Relaxed structures: In4N3As

In In4N3As, every In atom was replaced by Al or Ga. Each began in the structure of In4N3As, and the atoms and the lattice relaxed within its symmetry.

In4N3As (Pmm2), relaxed in LDA (VASP):
{"group": "Pmm2", "cell": {"a": 3.63, "b": 7.455, "c": 5.191}, "sites": [["As", "1d", 0.5, 0.5, 0.7444], ["In", "1a", 0, 0, 0.9775], ["In", "1b", 0, 0.5, 0.0888], ["In", "2h", 0.5, 0.2157, 0.4751], ["N", "1c", 0.5, 0, 0.7474], ["N", "2g", 0, 0.2274, 0.2458]]}

In4N3As (Pmm2), relaxed in MS0 (VASP):
{"group": "Pmm2", "cell": {"a": 3.692, "b": 7.537, "c": 5.257}, "sites": [["As", "1d", 0.5, 0.5, 0.7454], ["In", "1a", 0, 0, 0.9793], ["In", "1b", 0, 0.5, 0.0831], ["In", "2h", 0.5, 0.2164, 0.4753], ["N", "1c", 0.5, 0, 0.7481], ["N", "2g", 0, 0.2281, 0.2468]]}

In4N3As (Pmm2), relaxed in HSE06 (our DFT code):
{"group": "Pmm2", "cell": {"a": 3.69, "b": 7.517, "c": 5.201}, "sites": [["As", "1d", 0.5, 0.5, 0.7463], ["In", "1a", 0, 0, 0.9773], ["In", "1b", 0, 0.5, 0.0853], ["In", "2h", 0.5, 0.2164, 0.475], ["N", "1c", 0.5, 0, 0.747], ["N", "2g", 0, 0.2278, 0.2471]]}

In4N3As (Pmm2), relaxed in HSEsol (our DFT code):
{"group": "Pmm2", "cell": {"a": 3.659, "b": 7.455, "c": 5.155}, "sites": [["As", "1d", 0.5, 0.5, 0.7461], ["In", "1a", 0, 0, 0.977], ["In", "1b", 0, 0.5, 0.0861], ["In", "2h", 0.5, 0.2164, 0.4748], ["N", "1c", 0.5, 0, 0.7474], ["N", "2g", 0, 0.2277, 0.2469]]}

In4N3As (Pmm2), relaxed in optB88-vdW (CP2K):
{"group": "Pmm2", "cell": {"a": 3.731, "b": 7.651, "c": 5.338}, "sites": [["As", "1d", 0.5, 0.5, 0.7448], ["In", "1a", 0, 0, 0.9777], ["In", "1b", 0, 0.5, 0.0861], ["In", "2h", 0.5, 0.2157, 0.4756], ["N", "1c", 0.5, 0, 0.7473], ["N", "2g", 0, 0.2276, 0.2465]]}

Al4N3As (Pmm2), relaxed in PBEsol (our DFT code):
{"group": "Pmm2", "cell": {"a": 3.126, "b": 6.904, "c": 4.659}, "sites": [["Al", "1a", 0, 0, 0.9743], ["Al", "1b", 0, 0.5, 0.151], ["Al", "2h", 0.5, 0.2043, 0.4649], ["As", "1d", 0.5, 0.5, 0.7334], ["N", "1c", 0.5, 0, 0.7359], ["N", "2g", 0, 0.2171, 0.2378]]}

Al4N3As (Pmm2), relaxed in MS0 (VASP):
{"group": "Pmm2", "cell": {"a": 3.232, "b": 6.841, "c": 4.573}, "sites": [["Al", "1a", 0, 0, 0.9744], ["Al", "1b", 0, 0.5, 0.1244], ["Al", "2h", 0.5, 0.2073, 0.4667], ["As", "1d", 0.5, 0.5, 0.7404], ["N", "1c", 0.5, 0, 0.7399], ["N", "2g", 0, 0.2199, 0.2437]]}

Al4N3As (Pmm2), relaxed in HSE06 (our DFT code):
{"group": "Pmm2", "cell": {"a": 3.219, "b": 6.833, "c": 4.577}, "sites": [["Al", "1a", 0, 0, 0.9749], ["Al", "1b", 0, 0.5, 0.1252], ["Al", "2h", 0.5, 0.2069, 0.4668], ["As", "1d", 0.5, 0.5, 0.7393], ["N", "1c", 0.5, 0, 0.7399], ["N", "2g", 0, 0.2205, 0.2436]]}

Al4N3As (Pmm2), relaxed in HSEsol (our DFT code):
{"group": "Pmm2", "cell": {"a": 3.205, "b": 6.808, "c": 4.55}, "sites": [["Al", "1a", 0, 0, 0.9747], ["Al", "1b", 0, 0.5, 0.1265], ["Al", "2h", 0.5, 0.2068, 0.4667], ["As", "1d", 0.5, 0.5, 0.7392], ["N", "1c", 0.5, 0, 0.7399], ["N", "2g", 0, 0.2205, 0.2432]]}

Ga4N3As (Pmm2), relaxed in MS0 (VASP):
{"group": "Pmm2", "cell": {"a": 3.334, "b": 6.883, "c": 4.76}, "sites": [["As", "1d", 0.5, 0.5, 0.7474], ["Ga", "1a", 0, 0, 0.9764], ["Ga", "1b", 0, 0.5, 0.0945], ["Ga", "2h", 0.5, 0.2134, 0.4728], ["N", "1c", 0.5, 0, 0.7427], ["N", "2g", 0, 0.2249, 0.2467]]}

Ga4N3As (Pmm2), relaxed in HSE06 (our DFT code):
{"group": "Pmm2", "cell": {"a": 3.377, "b": 6.856, "c": 4.721}, "sites": [["As", "1d", 0.5, 0.5, 0.748], ["Ga", "1a", 0, 0, 0.9773], ["Ga", "1b", 0, 0.5, 0.0856], ["Ga", "2h", 0.5, 0.2142, 0.4739], ["N", "1c", 0.5, 0, 0.7456], ["N", "2g", 0, 0.226, 0.2479]]}

Ga4N3As (Pmm2), relaxed in HSEsol (our DFT code):
{"group": "Pmm2", "cell": {"a": 3.349, "b": 6.804, "c": 4.683}, "sites": [["As", "1d", 0.5, 0.5, 0.7478], ["Ga", "1a", 0, 0, 0.9768], ["Ga", "1b", 0, 0.5, 0.0867], ["Ga", "2h", 0.5, 0.2141, 0.4737], ["N", "1c", 0.5, 0, 0.7458], ["N", "2g", 0, 0.2258, 0.2477]]}

Ga4N3As (Pmm2), relaxed in optB88-vdW (CP2K):
{"group": "Pmm2", "cell": {"a": 3.4, "b": 6.986, "c": 4.831}, "sites": [["As", "1d", 0.5, 0.5, 0.7459], ["Ga", "1a", 0, 0, 0.9767], ["Ga", "1b", 0, 0.5, 0.091], ["Ga", "2h", 0.5, 0.2133, 0.4745], ["N", "1c", 0.5, 0, 0.7444], ["N", "2g", 0, 0.2251, 0.2464]]}
